Relaxed structures: AgLaPt2Al2

Superlattices of AgLaPt2Al2 and AgLaPd2Al2 were built with (11-20) interfaces. Each has n planes of Pt and then n of Pd, and n was varied. Each stands free: its atoms and lattice relaxed, so the two kinds of layer share one in-plane lattice. The two pure crystals are given unstrained, in the same structure.

AgLaPt2Al2 (P-3m1), relaxed in N12 (VASP):
{"group": "P-3m1", "cell": {"a": 4.383, "c": 6.81}, "sites": [["Ag", "1b", 0, 0, 0.5], ["Al", "2d", "1/3", "2/3", 0.6679], ["La", "1a", 0, 0, 0], ["Pt", "2d", "1/3", "2/3", 0.2848]]}

AgLaPt2Al2 (P-3m1), relaxed in r2SCAN+SOC (our DFT code):
{"group": "P-3m1", "cell": {"a": 4.347, "c": 7.076}, "sites": [["Ag", "1b", 0, 0, 0.5], ["Al", "2d", "1/3", "2/3", 0.6588], ["La", "1a", 0, 0, 0], ["Pt", "2d", "1/3", "2/3", 0.2855]]}

AgLaPt2Al2 (P-3m1), relaxed in HSE06 (our DFT code):
{"group": "P-3m1", "cell": {"a": 4.371, "c": 7.005}, "sites": [["Ag", "1b", 0, 0, 0.5], ["Al", "2d", "1/3", "2/3", 0.6623], ["La", "1a", 0, 0, 0], ["Pt", "2d", "1/3", "2/3", 0.2865]]}

AgLaPdPtAl2 (P2/m), 1 + 1 superlattice, relaxed in PBEsol (our DFT code):
{"group": "P2/m", "cell": {"a": 6.893, "b": 4.373, "c": 7.524, "beta": 90.34}, "sites": [["Ag", "1d", 0.5, 0, 0], ["Ag", "1h", 0.5, 0.5, 0.5], ["Al", "2m", 0.3333, 0, 0.6692], ["Al", "2n", 0.3403, 0.5, 0.1652], ["La", "1a", 0, 0, 0], ["La", "1f", 0, 0.5, 0.5], ["Pd", "2m", 0.2891, 0, 0.3337], ["Pt", "2n", 0.2801, 0.5, 0.832]]}

AgLaPdPtAl2 (P2/m), 1 + 1 superlattice, relaxed in N12 (VASP):
{"group": "P2/m", "cell": {"a": 6.82, "b": 4.408, "c": 7.592, "beta": 90.34}, "sites": [["Ag", "1d", 0.5, 0, 0], ["Ag", "1h", 0.5, 0.5, 0.5], ["Al", "2m", 0.3257, 0, 0.6704], ["Al", "2n", 0.3344, 0.5, 0.1651], ["La", "1a", 0, 0, 0], ["La", "1f", 0, 0.5, 0.5], ["Pd", "2m", 0.2919, 0, 0.3347], ["Pt", "2n", 0.2849, 0.5, 0.8324]]}

AgLaPdPtAl2 (P2/m), 1 + 1 superlattice, relaxed in r2SCAN+SOC (our DFT code):
{"group": "P2/m", "cell": {"a": 7.058, "b": 4.371, "c": 7.547, "beta": 90.05}, "sites": [["Ag", "1d", 0.5, 0, 0], ["Ag", "1h", 0.5, 0.5, 0.5], ["Al", "2m", 0.3354, 0, 0.6708], ["Al", "2n", 0.3452, 0.5, 0.1637], ["La", "1a", 0, 0, 0], ["La", "1f", 0, 0.5, 0.5], ["Pd", "2m", 0.2935, 0, 0.335], ["Pt", "2n", 0.2826, 0.5, 0.8319]]}

AgLaPdPtAl2 (P2/m), 1 + 1 superlattice, relaxed in HSE06 (our DFT code):
{"group": "P2/m", "cell": {"a": 6.988, "b": 4.401, "c": 7.585, "beta": 90.41}, "sites": [["Ag", "1d", 0.5, 0, 0], ["Ag", "1h", 0.5, 0.5, 0.5], ["Al", "2m", 0.3327, 0, 0.671], ["Al", "2n", 0.341, 0.5, 0.1637], ["La", "1a", 0, 0, 0], ["La", "1f", 0, 0.5, 0.5], ["Pd", "2m", 0.2935, 0, 0.3346], ["Pt", "2n", 0.285, 0.5, 0.8314]]}

AgLaPdPtAl2 (P2/c), 2 + 2 superlattice, relaxed in PBEsol (our DFT code):
{"group": "P2/c", "cell": {"a": 6.917, "b": 8.724, "c": 7.528, "beta": 90.01}, "sites": [["Ag", "2f", 0.5, 0.1273, 0.75], ["Ag", "2f", 0.5, 0.3771, 0.25], ["Al", "4g", 0.3321, 0.3741, 0.917], ["Al", "4g", 0.3416, 0.1237, 0.416], ["La", "2e", 0, 0.1187, 0.75], ["La", "2e", 0, 0.3682, 0.25], ["Pd", "4g", 0.2902, 0.3751, 0.5823], ["Pt", "4g", 0.2803, 0.125, 0.0835]]}

AgLaPdPtAl2 (P2/c), 2 + 2 superlattice, relaxed in N12 (VASP):
{"group": "P2/c", "cell": {"a": 6.83, "b": 8.811, "c": 7.593, "beta": 90.13}, "sites": [["Ag", "2f", 0.5, 0.1278, 0.75], ["Ag", "2f", 0.5, 0.3776, 0.25], ["Al", "4g", 0.3227, 0.3738, 0.9178], ["Al", "4g", 0.3349, 0.1232, 0.4162], ["La", "2e", 0, 0.1192, 0.75], ["La", "2e", 0, 0.369, 0.25], ["Pd", "4g", 0.2939, 0.375, 0.5826], ["Pt", "4g", 0.2851, 0.1251, 0.0836]]}

AgLaPdPtAl2 (P2/c), 2 + 2 superlattice, relaxed in r2SCAN+SOC (our DFT code):
{"group": "P2/c", "cell": {"a": 7.079, "b": 8.729, "c": 7.546, "beta": 90.06}, "sites": [["Ag", "2f", 0.5, 0.1229, 0.25], ["Ag", "2f", 0.5, 0.3724, 0.75], ["Al", "4g", 0.3346, 0.1269, 0.5827], ["Al", "4g", 0.3462, 0.3774, 0.0845], ["La", "2e", 0, 0.1328, 0.25], ["La", "2e", 0, 0.3826, 0.75], ["Pd", "4g", 0.2948, 0.1247, 0.9178], ["Pt", "4g", 0.2825, 0.3748, 0.4162]]}

AgLaPdPtAl2 (P2/c), 2 + 2 superlattice, relaxed in HSE06 (our DFT code):
{"group": "P2/c", "cell": {"a": 7.043, "b": 8.765, "c": 7.575, "beta": 90.0}, "sites": [["Ag", "2f", 0.5, 0.1268, 0.75], ["Ag", "2f", 0.5, 0.3764, 0.25], ["Al", "4g", 0.3317, 0.3733, 0.9172], ["Al", "4g", 0.3429, 0.1228, 0.4154], ["La", "2e", 0, 0.1173, 0.75], ["La", "2e", 0, 0.3669, 0.25], ["Pd", "4g", 0.2962, 0.3752, 0.5824], ["Pt", "4g", 0.2837, 0.1252, 0.0834]]}

AgLaPd2Al2 (P-3m1), relaxed in PBEsol (our DFT code):
{"group": "P-3m1", "cell": {"a": 4.375, "c": 6.848}, "sites": [["Ag", "1b", 0, 0, 0.5], ["Al", "2d", "1/3", "2/3", 0.6641], ["La", "1a", 0, 0, 0], ["Pd", "2d", "1/3", "2/3", 0.2863]]}

AgLaPd2Al2 (P-3m1), relaxed in N12 (VASP):
{"group": "P-3m1", "cell": {"a": 4.417, "c": 6.79}, "sites": [["Ag", "1b", 0, 0, 0.5], ["Al", "2d", "1/3", "2/3", 0.6713], ["La", "1a", 0, 0, 0], ["Pd", "2d", "1/3", "2/3", 0.2915]]}

AgLaPd2Al2 (P-3m1), relaxed in r2SCAN+SOC (our DFT code):
{"group": "P-3m1", "cell": {"a": 4.392, "c": 6.993}, "sites": [["Ag", "1b", 0, 0, 0.5], ["Al", "2d", "1/3", "2/3", 0.6611], ["La", "1a", 0, 0, 0], ["Pd", "2d", "1/3", "2/3", 0.2902]]}

AgLaPd2Al2 (P-3m1), relaxed in HSE06 (our DFT code):
{"group": "P-3m1", "cell": {"a": 4.425, "c": 6.911}, "sites": [["Ag", "1b", 0, 0, 0.5], ["Al", "2d", "1/3", "2/3", 0.6645], ["La", "1a", 0, 0, 0], ["Pd", "2d", "1/3", "2/3", 0.2917]]}
